Relaxed structures: TiTaIr2Co4

One point defect at a time was put into TiTaIr2Co4: Ta-on-Ti antisite; Co vacancy (site 1 of 4); Co vacancy (site 2 of 4). The perfect cell has 32 atoms. Its lattice was held, and the atoms relaxed.

TiTaIr2Co4 (Pmm2), relaxed in r2SCAN:
{"group": "Pmm2", "cell": {"a": 3.662, "b": 3.697, "c": 7.404}, "sites": [["Co", "1b", 0, 0.5, 0.2442], ["Co", "1b", 0, 0.5, 0.7553], ["Co", "1c", 0.5, 0, 0.7541], ["Co", "1d", 0.5, 0.5, 0.9938], ["Ir", "1c", 0.5, 0, 0.2447], ["Ir", "1d", 0.5, 0.5, 0.5088], ["Ta", "1a", 0, 0, 0.9915], ["Ti", "1a", 0, 0, 0.5077]]}

TiTaIr2Co4 (Pmm2), relaxed in r2SCAN+rVV10:
{"group": "Pmm2", "cell": {"a": 3.652, "b": 3.685, "c": 7.384}, "sites": [["Co", "1b", 0, 0.5, 0.2443], ["Co", "1b", 0, 0.5, 0.7552], ["Co", "1c", 0.5, 0, 0.754], ["Co", "1d", 0.5, 0.5, 0.9937], ["Ir", "1c", 0.5, 0, 0.2448], ["Ir", "1d", 0.5, 0.5, 0.5089], ["Ta", "1a", 0, 0, 0.9913], ["Ti", "1a", 0, 0, 0.5078]]}

A neutral Ta-on-Ti antisite in TiTaIr2Co4 (Pmm2), 32-atom cell, relaxed in r2SCAN:
{"group": "Fmm2", "cell": {"a": 7.393, "b": 14.648, "c": 14.809}, "sites": [["Co", "8b", 0.25, 0.25, 0.1222], ["Co", "8b", 0.25, 0.25, 0.3781], ["Co", "8c", 0, 0.1251, 0.1228], ["Co", "8c", 0, 0.1254, 0.6224], ["Co", "8d", 0.2488, 0, 0.122], ["Co", "8d", 0.2496, 0, 0.3779], ["Co", "16e", 0.2497, 0.1249, 0.0031], ["Ir", "8c", 0, 0.1251, 0.3779], ["Ir", "8c", 0, 0.1257, 0.8782], ["Ir", "16e", 0.2475, 0.1262, 0.2458], ["Ta", "4a", 0, 0, 0.004], ["Ta", "4a", 0, 0, 0.5042], ["Ta", "4a", 0, 0, 0.7457], ["Ta", "8c", 0, 0.2497, 0.5045], ["Ti", "4a", 0, 0, 0.2461], ["Ti", "8c", 0, 0.2487, 0.7461]]}

A neutral Ta-on-Ti antisite in TiTaIr2Co4 (Pmm2), 32-atom cell, relaxed in PBEsol:
{"group": "Fmm2", "cell": {"a": 7.349, "b": 14.63, "c": 14.736}, "sites": [["Co", "8b", 0.25, 0.25, 0.1228], ["Co", "8b", 0.25, 0.25, 0.3774], ["Co", "8c", 0, 0.1251, 0.1231], ["Co", "8c", 0, 0.1255, 0.6228], ["Co", "8d", 0.2485, 0, 0.1225], ["Co", "8d", 0.2495, 0, 0.3773], ["Co", "16e", 0.2498, 0.1249, 0.0032], ["Ir", "8c", 0, 0.1251, 0.3776], ["Ir", "8c", 0, 0.1257, 0.878], ["Ir", "16e", 0.2473, 0.1262, 0.2456], ["Ta", "4a", 0, 0, 0.0041], ["Ta", "4a", 0, 0, 0.5045], ["Ta", "4a", 0, 0, 0.7456], ["Ta", "8c", 0, 0.2498, 0.5047], ["Ti", "4a", 0, 0, 0.2461], ["Ti", "8c", 0, 0.2487, 0.7461]]}

A neutral Ta-on-Ti antisite in TiTaIr2Co4 (Pmm2), 32-atom cell, relaxed in r2SCAN+rVV10:
{"group": "Fmm2", "cell": {"a": 7.371, "b": 14.607, "c": 14.768}, "sites": [["Co", "8b", 0.25, 0.25, 0.1223], ["Co", "8b", 0.25, 0.25, 0.3781], ["Co", "8c", 0, 0.1251, 0.1228], ["Co", "8c", 0, 0.1255, 0.6224], ["Co", "8d", 0.2487, 0, 0.1221], ["Co", "8d", 0.2496, 0, 0.3779], ["Co", "16e", 0.2498, 0.1249, 0.0031], ["Ir", "8c", 0, 0.1251, 0.3778], ["Ir", "8c", 0, 0.1257, 0.8782], ["Ir", "16e", 0.2475, 0.1262, 0.2457], ["Ta", "4a", 0, 0, 0.004], ["Ta", "4a", 0, 0, 0.5043], ["Ta", "4a", 0, 0, 0.7457], ["Ta", "8c", 0, 0.2497, 0.5046], ["Ti", "4a", 0, 0, 0.2461], ["Ti", "8c", 0, 0.2487, 0.7461]]}

A neutral Co vacancy (site 1 of 4) in TiTaIr2Co4 (Pmm2), 32-atom cell, relaxed in r2SCAN:
{"group": "Fmm2", "cell": {"a": 7.393, "b": 14.648, "c": 14.809}, "sites": [["Co", "4a", 0, 0, 0.1301], ["Co", "4a", 0, 0, 0.3725], ["Co", "4a", 0, 0, 0.6297], ["Co", "8c", 0, 0.1234, 0.2528], ["Co", "8c", 0, 0.1275, 0.7528], ["Co", "8c", 0, 0.2484, 0.1256], ["Co", "8c", 0, 0.2488, 0.8719], ["Co", "16e", 0.2477, 0.1284, 0.3732], ["Ir", "8c", 0, 0.1244, 0.4961], ["Ir", "8c", 0, 0.1253, 0.9932], ["Ir", "16e", 0.25, 0.1229, 0.1281], ["Ta", "8b", 0.25, 0.25, 0.2525], ["Ta", "8d", 0.2423, 0, 0.7588], ["Ti", "8b", 0.25, 0.25, 0.4981], ["Ti", "8d", 0.246, 0, 0.9929]]}

A neutral Co vacancy (site 1 of 4) in TiTaIr2Co4 (Pmm2), 32-atom cell, relaxed in PBEsol:
{"group": "Fmm2", "cell": {"a": 7.349, "b": 14.63, "c": 14.736}, "sites": [["Co", "4a", 0, 0, 0.1294], ["Co", "4a", 0, 0, 0.3731], ["Co", "4a", 0, 0, 0.6287], ["Co", "8c", 0, 0.1231, 0.253], ["Co", "8c", 0, 0.1274, 0.7529], ["Co", "8c", 0, 0.2486, 0.1252], ["Co", "8c", 0, 0.2486, 0.8725], ["Co", "16e", 0.2476, 0.1282, 0.3736], ["Ir", "8c", 0, 0.1242, 0.4959], ["Ir", "8c", 0, 0.1255, 0.9932], ["Ir", "16e", 0.25, 0.1227, 0.1277], ["Ta", "8b", 0.25, 0.25, 0.2526], ["Ta", "8d", 0.2413, 0, 0.7592], ["Ti", "8b", 0.25, 0.25, 0.4981], ["Ti", "8d", 0.2451, 0, 0.9927]]}

A neutral Co vacancy (site 1 of 4) in TiTaIr2Co4 (Pmm2), 32-atom cell, relaxed in r2SCAN+rVV10:
{"group": "Fmm2", "cell": {"a": 7.371, "b": 14.607, "c": 14.768}, "sites": [["Co", "4a", 0, 0, 0.1301], ["Co", "4a", 0, 0, 0.3725], ["Co", "4a", 0, 0, 0.6295], ["Co", "8c", 0, 0.1233, 0.2529], ["Co", "8c", 0, 0.1274, 0.7529], ["Co", "8c", 0, 0.2484, 0.1256], ["Co", "8c", 0, 0.2488, 0.8719], ["Co", "16e", 0.2478, 0.1284, 0.3733], ["Ir", "8c", 0, 0.1243, 0.496], ["Ir", "8c", 0, 0.1252, 0.9931], ["Ir", "16e", 0.25, 0.1228, 0.128], ["Ta", "8b", 0.25, 0.25, 0.2525], ["Ta", "8d", 0.2418, 0, 0.7591], ["Ti", "8b", 0.25, 0.25, 0.4981], ["Ti", "8d", 0.2458, 0, 0.9927]]}

A neutral Co vacancy (site 2 of 4) in TiTaIr2Co4 (Pmm2), 32-atom cell, spin-polarized, relaxed in r2SCAN:
{"group": "Fmm2", "cell": {"a": 7.393, "b": 14.648, "c": 14.809}, "sites": [["Co", "4a", 0, 0, 0.2475], ["Co", "8b", 0.25, 0.25, 0.1318], ["Co", "8c", 0, 0.2475, 0.7479], ["Co", "8d", 0.2469, 0, 0.1321], ["Co", "16e", 0.2455, 0.1245, 0.2469], ["Co", "16e", 0.2496, 0.1247, 0.0023], ["Ir", "4a", 0, 0, 0.001], ["Ir", "4a", 0, 0, 0.5034], ["Ir", "8b", 0.25, 0.25, 0.369], ["Ir", "8c", 0, 0.2487, 0.5036], ["Ir", "8d", 0.248, 0, 0.3676], ["Ta", "8c", 0, 0.1231, 0.6304], ["Ta", "8c", 0, 0.1265, 0.127], ["Ti", "8c", 0, 0.1228, 0.8691], ["Ti", "8c", 0, 0.1268, 0.3729]]}

A neutral Co vacancy (site 2 of 4) in TiTaIr2Co4 (Pmm2), 32-atom cell, spin-polarized, relaxed in PBEsol:
{"group": "Fmm2", "cell": {"a": 7.349, "b": 14.63, "c": 14.736}, "sites": [["Co", "4a", 0, 0, 0.2465], ["Co", "8b", 0.25, 0.25, 0.1279], ["Co", "8c", 0, 0.2476, 0.7487], ["Co", "8d", 0.2472, 0, 0.1286], ["Co", "16e", 0.2428, 0.1264, 0.2482], ["Co", "16e", 0.2499, 0.1252, 0.5027], ["Ir", "4a", 0, 0, 0.0003], ["Ir", "4a", 0, 0, 0.5023], ["Ir", "8b", 0.25, 0.25, 0.3714], ["Ir", "8c", 0, 0.2484, 0.5037], ["Ir", "8d", 0.2491, 0, 0.3675], ["Ta", "8c", 0, 0.1219, 0.633], ["Ta", "8c", 0, 0.1255, 0.1284], ["Ti", "8c", 0, 0.1236, 0.8688], ["Ti", "8c", 0, 0.1259, 0.3717]]}

A neutral Co vacancy (site 2 of 4) in TiTaIr2Co4 (Pmm2), 32-atom cell, spin-polarized, relaxed in r2SCAN+rVV10:
{"group": "Fmm2", "cell": {"a": 7.371, "b": 14.607, "c": 14.768}, "sites": [["Co", "4a", 0, 0, 0.2475], ["Co", "8b", 0.25, 0.25, 0.1316], ["Co", "8c", 0, 0.2476, 0.7479], ["Co", "8d", 0.247, 0, 0.132], ["Co", "16e", 0.2455, 0.1244, 0.247], ["Co", "16e", 0.2496, 0.1247, 0.0024], ["Ir", "4a", 0, 0, 0.001], ["Ir", "4a", 0, 0, 0.5032], ["Ir", "8b", 0.25, 0.25, 0.3691], ["Ir", "8c", 0, 0.2486, 0.5036], ["Ir", "8d", 0.2482, 0, 0.3675], ["Ta", "8c", 0, 0.1229, 0.6307], ["Ta", "8c", 0, 0.1264, 0.1271], ["Ti", "8c", 0, 0.1229, 0.8691], ["Ti", "8c", 0, 0.1267, 0.3728]]}
